Relaxed structures: In2PCl

In In2PCl, every In atom was replaced by Al or Ga. Each began in the structure of In2PCl, and the atoms and the lattice relaxed within its symmetry.

Al2PCl (R-3m), held on the lattice of In2PCl, relaxed in PBEsol:
{"group": "R-3m", "cell": {"a": 4.049, "c": 20.332}, "sites": [["Al", "6c", 0, 0, 0.2716], ["Cl", "3b", 0, 0, 0.5], ["P", "3a", 0, 0, 0]]}
